Crystal record: SrInBi2 (P4/mmm)

The starting structure is a calculated one, made by putting other elements into a structure from the Materials Project or the Crystallography Open Database and relaxing it with the learned potential PET-OMat.

How was it computed?
We optimised the atoms and lattice with plane-wave r2SCAN in our DFT code, keeping the symmetry. For comparison we relaxed it with the hybrid HSE06 (our DFT code) and PBEsol (our DFT code).

Computing times, on virtual CPUs of a shared AMD EPYC server
Method | k-points | One run
r2SCAN (our DFT code) | 7×7×7 | 27 s on 1 CPU
r2SCAN (VASP) | 7×7×7 | not given
PBEsol (our DFT code) | 7×7×7 | 17 s on 1 CPU
mTASK (VASP) | 7×7×7 | not given
r2SCAN+D4 (our DFT code) | 7×7×7 | 15 s on 1 CPU
HSE06 (our DFT code) | 7×7×7 | 39 s on 4 CPUs
HISS+SOC (our DFT code) | 7×7×7 | 85 s on 16 CPUs
RPA@r2SCAN (VASP) | n/a | not given
One run is the wall time to compute the 4-atom cell from scratch, at fixed geometry with those k-points, plus any analysis of its bands, orbitals and charges, which differs between methods. The RPA's time for a cell covers about twenty starts of its program, on the primitive cell and several k-meshes, which count as one run.

HSE06 tends to make a metal's bands too wide and its moments too large, so a GGA is often nearer to measurement. The density of states is a broadened average over interpolated bands, and can be 20% or more from the value at the Fermi level itself.

What does the calculation predict?
Property | r2SCAN | HSE06 | PBEsol
Formation energy (eV/atom) | −0.490 | −0.467 | −0.480
Volume per atom (Å³) | 31.31 | 31.16 | 29.97
Bulk modulus (GPa) | n/a | n/a | 43
Density of states within 0.4 eV of E_F (states/eV per atom) | 0.40 | 0.35 | 0.41
Shear modulus (GPa) | n/a | n/a | 20
Debye temperature from elasticity (K) | n/a | n/a | 163

It has no band gap in r2SCAN, and the states at the Fermi level are mainly Bi p. It has none in HSE06 or HISS+SOC either.

What is known of its stability?
At 0 K, PBEsol finds no imaginary vibration at the zone centre, though the machine-learned potential PET-MAD-S 1.6 finds it unstable, with imaginary vibration in a supercell of 32 atoms (down to 27i cm⁻¹). The RPA's numerical error is about 5 meV per atom in a crystal with a clear gap and 15 in one without, or at times three times that, so it doesn't resolve smaller differences. In RPA@r2SCAN (VASP), at the r2SCAN geometry, this crystal's formation energy from the elements is −0.464 eV/atom.

Where are the atoms?
data_SrInBi2
_symmetry_space_group_name_H-M 'P4/mmm'
_symmetry_Int_Tables_number 123
_cell_length_a 5.045
_cell_length_b 5.045
_cell_length_c 4.92
_cell_angle_alpha 90
_cell_angle_beta 90
_cell_angle_gamma 90
loop_
_atom_site_label
_atom_site_fract_x
_atom_site_fract_y
_atom_site_fract_z
Sr1 0 0 0
In1 0.5 0.5 0
Bi1 0 0.5 0.5